Relaxed structures: SnGe3S2Se2

Hydrostatic pressure was applied to SnGe3S2Se2. The atoms and the lattice relaxed at each pressure.

SnGe3S2Se2 (R3m), relaxed in HSE06 (our DFT code):
{"group": "R3m", "cell": {"a": 3.903, "c": 42.495}, "sites": [["Ge", "3a", 0, 0, 0.0063], ["Ge", "3a", 0, 0, 0.2569], ["Ge", "3a", 0, 0, 0.7499], ["S", "3a", 0, 0, 0.3679], ["S", "3a", 0, 0, 0.8744], ["Se", "3a", 0, 0, 0.1153], ["Se", "3a", 0, 0, 0.6222], ["Sn", "3a", 0, 0, 0.5071]]}

SnGe3S2Se2 (R3m), relaxed in HSE12s (our DFT code) (doubtful: it relaxed to a cell whose proportions differ from the given one's by over 8%):
{"group": "R3m", "cell": {"a": 3.889, "c": 42.94}, "sites": [["Ge", "3a", 0, 0, 0.0064], ["Ge", "3a", 0, 0, 0.2572], ["Ge", "3a", 0, 0, 0.7501], ["S", "3a", 0, 0, 0.3675], ["S", "3a", 0, 0, 0.8742], ["Se", "3a", 0, 0, 0.115], ["Se", "3a", 0, 0, 0.6221], ["Sn", "3a", 0, 0, 0.5074]]}

SnGe3S2Se2 (R3m), at 1.5 GPa, relaxed in PBEsol (our DFT code):
{"group": "R3m", "cell": {"a": 3.879, "c": 38.809}, "sites": [["Ge", "3a", 0, 0, 0.253], ["Ge", "3a", 0, 0, 0.7461], ["Ge", "3a", 0, 0, 0.996], ["S", "3a", 0, 0, 0.1224], ["S", "3a", 0, 0, 0.6291], ["Se", "3a", 0, 0, 0.3753], ["Se", "3a", 0, 0, 0.8822], ["Sn", "3a", 0, 0, 0.4959]]}

SnGe3S2Se2 (R3m), at 1.5 GPa, relaxed in SG4 (VASP):
{"group": "R3m", "cell": {"a": 3.863, "c": 38.307}, "sites": [["Ge", "3a", 0, 0, 0.0032], ["Ge", "3a", 0, 0, 0.253], ["Ge", "3a", 0, 0, 0.7458], ["S", "3a", 0, 0, 0.3718], ["S", "3a", 0, 0, 0.8789], ["Se", "3a", 0, 0, 0.1183], ["Se", "3a", 0, 0, 0.6257], ["Sn", "3a", 0, 0, 0.5032]]}

SnGe3S2Se2 (R3m), at 1.5 GPa, relaxed in r2SCAN (our DFT code):
{"group": "R3m", "cell": {"a": 3.887, "c": 41.275}, "sites": [["Ge", "3a", 0, 0, 0.0059], ["Ge", "3a", 0, 0, 0.2563], ["Ge", "3a", 0, 0, 0.7495], ["S", "3a", 0, 0, 0.3685], ["S", "3a", 0, 0, 0.875], ["Se", "3a", 0, 0, 0.1158], ["Se", "3a", 0, 0, 0.6227], ["Sn", "3a", 0, 0, 0.5063]]}

SnGe3S2Se2 (R3m), at 1.5 GPa, relaxed in HSE06 (our DFT code):
{"group": "R3m", "cell": {"a": 3.891, "c": 40.947}, "sites": [["Ge", "3a", 0, 0, 0.0057], ["Ge", "3a", 0, 0, 0.256], ["Ge", "3a", 0, 0, 0.7492], ["S", "3a", 0, 0, 0.3688], ["S", "3a", 0, 0, 0.8753], ["Se", "3a", 0, 0, 0.1161], ["Se", "3a", 0, 0, 0.6229], ["Sn", "3a", 0, 0, 0.5061]]}

SnGe3S2Se2 (R3m), at 1.5 GPa, relaxed in HSE12s (our DFT code):
{"group": "R3m", "cell": {"a": 3.883, "c": 41.13}, "sites": [["Ge", "3a", 0, 0, 0.0058], ["Ge", "3a", 0, 0, 0.2562], ["Ge", "3a", 0, 0, 0.7494], ["S", "3a", 0, 0, 0.3686], ["S", "3a", 0, 0, 0.8751], ["Se", "3a", 0, 0, 0.116], ["Se", "3a", 0, 0, 0.6227], ["Sn", "3a", 0, 0, 0.5063]]}

SnGe3S2Se2 (R3m), at 1.5 GPa, relaxed in LDA (CP2K):
{"group": "R3m", "cell": {"a": 3.846, "c": 38.733}, "sites": [["Ge", "3a", 0, 0, 0.0044], ["Ge", "3a", 0, 0, 0.2543], ["Ge", "3a", 0, 0, 0.7477], ["S", "3a", 0, 0, 0.3704], ["S", "3a", 0, 0, 0.877], ["Se", "3a", 0, 0, 0.1175], ["Se", "3a", 0, 0, 0.6242], ["Sn", "3a", 0, 0, 0.5045]]}

SnGe3S2Se2 (R3m), at 3 GPa, relaxed in PBEsol (our DFT code):
{"group": "R3m", "cell": {"a": 3.856, "c": 38.328}, "sites": [["Ge", "3a", 0, 0, 0.0035], ["Ge", "3a", 0, 0, 0.2533], ["Ge", "3a", 0, 0, 0.7464], ["S", "3a", 0, 0, 0.3715], ["S", "3a", 0, 0, 0.8783], ["Se", "3a", 0, 0, 0.1182], ["Se", "3a", 0, 0, 0.6253], ["Sn", "3a", 0, 0, 0.5035]]}

SnGe3S2Se2 (R3m), at 3 GPa, relaxed in SG4 (VASP):
{"group": "R3m", "cell": {"a": 3.837, "c": 38.023}, "sites": [["Ge", "3a", 0, 0, 0.0031], ["Ge", "3a", 0, 0, 0.2529], ["Ge", "3a", 0, 0, 0.7455], ["S", "3a", 0, 0, 0.372], ["S", "3a", 0, 0, 0.8792], ["Se", "3a", 0, 0, 0.1184], ["Se", "3a", 0, 0, 0.6259], ["Sn", "3a", 0, 0, 0.503]]}

SnGe3S2Se2 (R3m), at 3 GPa, relaxed in r2SCAN (our DFT code):
{"group": "R3m", "cell": {"a": 3.87, "c": 40.191}, "sites": [["Ge", "3a", 0, 0, 0.0054], ["Ge", "3a", 0, 0, 0.2556], ["Ge", "3a", 0, 0, 0.7488], ["S", "3a", 0, 0, 0.3692], ["S", "3a", 0, 0, 0.8757], ["Se", "3a", 0, 0, 0.1165], ["Se", "3a", 0, 0, 0.6233], ["Sn", "3a", 0, 0, 0.5056]]}

SnGe3S2Se2 (R3m), at 3 GPa, relaxed in HSE06 (our DFT code):
{"group": "R3m", "cell": {"a": 3.872, "c": 39.989}, "sites": [["Ge", "3a", 0, 0, 0.2515], ["Ge", "3a", 0, 0, 0.7447], ["Ge", "3a", 0, 0, 0.9949], ["S", "3a", 0, 0, 0.124], ["S", "3a", 0, 0, 0.6306], ["Se", "3a", 0, 0, 0.3766], ["Se", "3a", 0, 0, 0.8833], ["Sn", "3a", 0, 0, 0.4946]]}

SnGe3S2Se2 (R3m), at 3 GPa, relaxed in HSE12s (our DFT code):
{"group": "R3m", "cell": {"a": 3.865, "c": 40.12}, "sites": [["Ge", "3a", 0, 0, 0.0053], ["Ge", "3a", 0, 0, 0.2555], ["Ge", "3a", 0, 0, 0.7487], ["S", "3a", 0, 0, 0.3692], ["S", "3a", 0, 0, 0.8758], ["Se", "3a", 0, 0, 0.1166], ["Se", "3a", 0, 0, 0.6233], ["Sn", "3a", 0, 0, 0.5056]]}

SnGe3S2Se2 (R3m), at 3 GPa, relaxed in LDA (CP2K):
{"group": "R3m", "cell": {"a": 3.825, "c": 38.264}, "sites": [["Ge", "3a", 0, 0, 0.004], ["Ge", "3a", 0, 0, 0.2539], ["Ge", "3a", 0, 0, 0.7471], ["S", "3a", 0, 0, 0.3708], ["S", "3a", 0, 0, 0.8776], ["Se", "3a", 0, 0, 0.1178], ["Se", "3a", 0, 0, 0.6246], ["Sn", "3a", 0, 0, 0.5041]]}

SnGe3S2Se2 (R3m), at 6 GPa, relaxed in PBEsol (our DFT code):
{"group": "R3m", "cell": {"a": 3.812, "c": 37.661}, "sites": [["Ge", "3a", 0, 0, 0.0027], ["Ge", "3a", 0, 0, 0.2524], ["Ge", "3a", 0, 0, 0.7452], ["S", "3a", 0, 0, 0.3725], ["S", "3a", 0, 0, 0.8795], ["Se", "3a", 0, 0, 0.1189], ["Se", "3a", 0, 0, 0.6263], ["Sn", "3a", 0, 0, 0.5025]]}

SnGe3S2Se2 (R3m), at 6 GPa, relaxed in SG4 (VASP):
{"group": "R3m", "cell": {"a": 3.794, "c": 37.496}, "sites": [["Ge", "3a", 0, 0, 0.2554], ["Ge", "3a", 0, 0, 0.7479], ["Ge", "3a", 0, 0, 0.9975], ["S", "3a", 0, 0, 0.1199], ["S", "3a", 0, 0, 0.6272], ["Se", "3a", 0, 0, 0.3733], ["Se", "3a", 0, 0, 0.8811], ["Sn", "3a", 0, 0, 0.4978]]}

SnGe3S2Se2 (R3m), at 6 GPa, relaxed in r2SCAN (our DFT code):
{"group": "R3m", "cell": {"a": 3.835, "c": 38.861}, "sites": [["Ge", "3a", 0, 0, 0.0045], ["Ge", "3a", 0, 0, 0.2545], ["Ge", "3a", 0, 0, 0.7477], ["S", "3a", 0, 0, 0.3703], ["S", "3a", 0, 0, 0.8769], ["Se", "3a", 0, 0, 0.1174], ["Se", "3a", 0, 0, 0.6242], ["Sn", "3a", 0, 0, 0.5046]]}

SnGe3S2Se2 (R3m), at 6 GPa, relaxed in HSE06 (our DFT code):
{"group": "R3m", "cell": {"a": 3.833, "c": 38.749}, "sites": [["Ge", "3a", 0, 0, 0.2526], ["Ge", "3a", 0, 0, 0.7457], ["Ge", "3a", 0, 0, 0.9957], ["S", "3a", 0, 0, 0.1227], ["S", "3a", 0, 0, 0.6295], ["Se", "3a", 0, 0, 0.3756], ["Se", "3a", 0, 0, 0.8825], ["Sn", "3a", 0, 0, 0.4956]]}

SnGe3S2Se2 (R3m), at 6 GPa, relaxed in HSE12s (our DFT code):
{"group": "R3m", "cell": {"a": 3.827, "c": 38.834}, "sites": [["Ge", "3a", 0, 0, 0.2524], ["Ge", "3a", 0, 0, 0.7455], ["Ge", "3a", 0, 0, 0.9956], ["S", "3a", 0, 0, 0.123], ["S", "3a", 0, 0, 0.6297], ["Se", "3a", 0, 0, 0.3757], ["Se", "3a", 0, 0, 0.8826], ["Sn", "3a", 0, 0, 0.4954]]}

SnGe3S2Se2 (R3m), at 6 GPa, relaxed in LDA (CP2K):
{"group": "R3m", "cell": {"a": 3.786, "c": 37.503}, "sites": [["Ge", "3a", 0, 0, 0.0031], ["Ge", "3a", 0, 0, 0.2529], ["Ge", "3a", 0, 0, 0.7461], ["S", "3a", 0, 0, 0.3719], ["S", "3a", 0, 0, 0.8787], ["Se", "3a", 0, 0, 0.1186], ["Se", "3a", 0, 0, 0.6256], ["Sn", "3a", 0, 0, 0.5031]]}
